Relaxed structures: Hf4S5Se2Te

One point defect at a time was put into Hf4S5Se2Te: S vacancy (site 2 of 5); Hf vacancy (next to 3 S, 1 Se and 2 Te). The perfect cell has 24 atoms. Its lattice was held, and the atoms relaxed.

Hf4S5Se2Te (Cm), relaxed in r2SCAN+rVV10:
{"group": "Cm", "cell": {"a": 25.209, "b": 3.7, "c": 6.402, "beta": 103.82}, "sites": [["Hf", "2a", 0.2552, 0, 0.2601], ["Hf", "2a", 0.2556, 0.5, 0.7649], ["Hf", "2a", 0.4907, 0, 0.4804], ["Hf", "2a", 0.4907, 0.5, 0.9876], ["S", "2a", 0.1979, 0, 0.8738], ["S", "2a", 0.3122, 0, 0.6475], ["S", "2a", 0.3126, 0.5, 0.1516], ["S", "2a", 0.4347, 0, 0.0956], ["S", "2a", 0.4355, 0.5, 0.6007], ["Se", "2a", 0.0565, 0, 0.3804], ["Se", "2a", 0.1897, 0.5, 0.3686], ["Te", "2a", 0.0685, 0.5, 0.8888]]}

A neutral S vacancy (site 2 of 5) in Hf4S5Se2Te (Cm), 24-atom cell, relaxed in r2SCAN+D3(BJ):
23
Lattice="0 -7.4019 0 -1.662 -3.7009 6.1821 -11.0466 1.8505 -6.0828" pbc="T T T"
S -9.764 -3.719 -4.695
S -9.766 0.017 -4.694
Hf -11.659 -3.728 -3.01
Hf -11.661 0.026 -3.009
S -7.153 -5.552 -2.864
S -7.169 -1.85 -2.857
S -10.602 -5.552 -1.595
Hf -6.069 -7.401 -1.496
Hf -6.069 -3.701 -1.497
Se -4.812 -5.551 -0.024
Se -4.8 -1.851 -0.029
Hf -12.476 -5.552 0.13
Hf -12.494 -1.851 0.117
S -7.978 -7.411 0.199
S -7.979 -3.691 0.2
Hf -6.912 -9.252 1.623
Hf -6.94 -5.551 1.614
Se -1.886 -7.401 1.667
Se -1.841 -3.701 1.689
S -5.829 -7.394 2.991
S -5.831 -3.708 2.99
Te -2.986 -9.256 4.667
Te -2.984 -5.548 4.666

A neutral S vacancy (site 2 of 5) in Hf4S5Se2Te (Cm), 24-atom cell, relaxed in rVV10:
23
Lattice="0 -7.4719 0 -1.6779 -3.736 6.2493 -11.0065 1.868 -6.1098" pbc="T T T"
S -9.701 -3.756 -4.701
S -9.702 0.019 -4.7
Hf -11.623 -3.773 -3.007
Hf -11.625 0.036 -3.007
S -7.153 -5.604 -2.878
S -7.173 -1.867 -2.87
S -10.555 -5.605 -1.57
Hf -6.054 -7.47 -1.497
Hf -6.055 -3.736 -1.498
Se -4.765 -5.603 0
Se -4.752 -1.868 -0.006
S -7.986 -7.483 0.215
Hf -12.429 -5.604 0.184
S -7.987 -3.724 0.215
Hf -12.477 -1.869 0.169
Hf -6.942 -5.603 1.647
Hf -6.906 -9.34 1.659
Se -1.918 -7.472 1.682
Se -1.874 -3.737 1.712
S -5.804 -7.463 3.04
S -5.807 -3.744 3.039
Te -3.023 -9.344 4.718
Te -3.021 -5.601 4.716

A neutral S vacancy (site 2 of 5) in Hf4S5Se2Te (Cm), 24-atom cell, relaxed in r2SCAN+rVV10:
23
Lattice="0 -7.3993 0 -1.6611 -3.6996 6.1823 -11.0398 1.8498 -6.0828" pbc="T T T"
S -9.757 -3.717 -4.694
S -9.757 0.017 -4.693
Hf -11.654 -3.727 -3.011
Hf -11.656 0.027 -3.011
S -7.151 -5.55 -2.864
S -7.167 -1.849 -2.857
S -10.595 -5.55 -1.596
Hf -6.063 -7.398 -1.495
Hf -6.063 -3.7 -1.496
Se -4.804 -5.549 -0.022
Se -4.793 -1.851 -0.028
Hf -12.469 -5.55 0.131
Hf -12.49 -1.85 0.119
S -7.975 -7.408 0.199
S -7.976 -3.69 0.2
Hf -6.907 -9.249 1.624
Hf -6.935 -5.549 1.615
Se -1.887 -7.399 1.665
Se -1.845 -3.7 1.686
S -5.821 -7.392 2.993
S -5.822 -3.707 2.992
Te -2.987 -9.252 4.666
Te -2.986 -5.547 4.665

A neutral Hf vacancy (next to 3 S, 1 Se and 2 Te) in Hf4S5Se2Te (Cm), 24-atom cell, relaxed in r2SCAN+D3(BJ) (doubtful: the cell, or its vacuum, may be too small for this result):
23
Lattice="0 -7.4019 0 -1.662 -3.7009 6.1821 -11.0466 1.8505 -6.0828" pbc="T T T"
Hf -10.572 -1.941 -5.793
S -9.924 -3.975 -4.704
S -9.627 -0.132 -4.567
S -7.195 -5.492 -2.927
Hf -11.511 -3.763 -2.903
S -7.18 -1.768 -2.931
Hf -11.308 -0.201 -2.897
Hf -6.087 -7.334 -1.567
Hf -6.137 -3.628 -1.578
S -10.546 -5.671 -1.468
S -10.741 -2.014 -1.428
Se -4.827 -5.468 -0.108
Se -4.861 -1.792 -0.092
S -7.998 -7.324 0.117
S -8.025 -3.634 0.125
Hf -6.998 -9.181 1.529
Hf -6.969 -5.466 1.538
Se -1.804 -3.815 1.793
Se -1.951 -7.708 1.954
S -5.931 -7.316 2.892
S -5.852 -3.618 2.912
Te -3.138 -8.45 4.117
Te -2.944 -5.784 4.871

A neutral Hf vacancy (next to 3 S, 1 Se and 2 Te) in Hf4S5Se2Te (Cm), 24-atom cell, relaxed in rVV10 (doubtful: the cell, or its vacuum, may be too small for this result):
23
Lattice="0 -7.4719 0 -1.6779 -3.736 6.2493 -11.0065 1.868 -6.1098" pbc="T T T"
Hf -10.518 -1.958 -5.82
S -9.866 -4.015 -4.717
S -9.578 -0.117 -4.58
S -7.191 -5.549 -2.942
Hf -11.482 -3.797 -2.906
S -7.172 -1.783 -2.947
Hf -11.278 -0.197 -2.895
Hf -6.059 -7.406 -1.566
Hf -6.125 -3.664 -1.582
S -10.5 -5.723 -1.453
S -10.72 -2.031 -1.402
Se -4.77 -5.519 -0.089
Se -4.813 -1.814 -0.072
S -7.996 -7.393 0.13
S -8.029 -3.672 0.141
Hf -6.992 -9.268 1.559
Hf -6.956 -5.518 1.573
Se -1.847 -3.859 1.793
Se -2.007 -7.787 1.985
S -5.912 -7.387 2.936
S -5.818 -3.651 2.96
Te -3.182 -8.56 4.232
Te -2.967 -5.808 4.937

A neutral Hf vacancy (next to 3 S, 1 Se and 2 Te) in Hf4S5Se2Te (Cm), 24-atom cell, relaxed in r2SCAN+rVV10 (doubtful: the cell, or its vacuum, may be too small for this result):
23
Lattice="0 -7.3993 0 -1.6611 -3.6996 6.1823 -11.0398 1.8498 -6.0828" pbc="T T T"
Hf -10.569 -1.939 -5.797
S -9.921 -3.976 -4.71
S -9.617 -0.131 -4.576
S -7.196 -5.489 -2.922
Hf -11.505 -3.76 -2.904
S -7.18 -1.767 -2.926
Hf -11.296 -0.199 -2.899
Hf -6.085 -7.331 -1.561
Hf -6.133 -3.626 -1.572
S -10.536 -5.666 -1.469
S -10.726 -2.012 -1.43
Se -4.822 -5.465 -0.103
Se -4.857 -1.79 -0.086
S -7.999 -7.321 0.122
S -8.024 -3.632 0.13
Hf -6.995 -9.177 1.535
Hf -6.967 -5.463 1.543
Se -1.806 -3.808 1.795
Se -1.939 -7.701 1.941
S -5.926 -7.312 2.898
S -5.847 -3.616 2.918
Te -3.131 -8.463 4.099
Te -2.95 -5.794 4.862
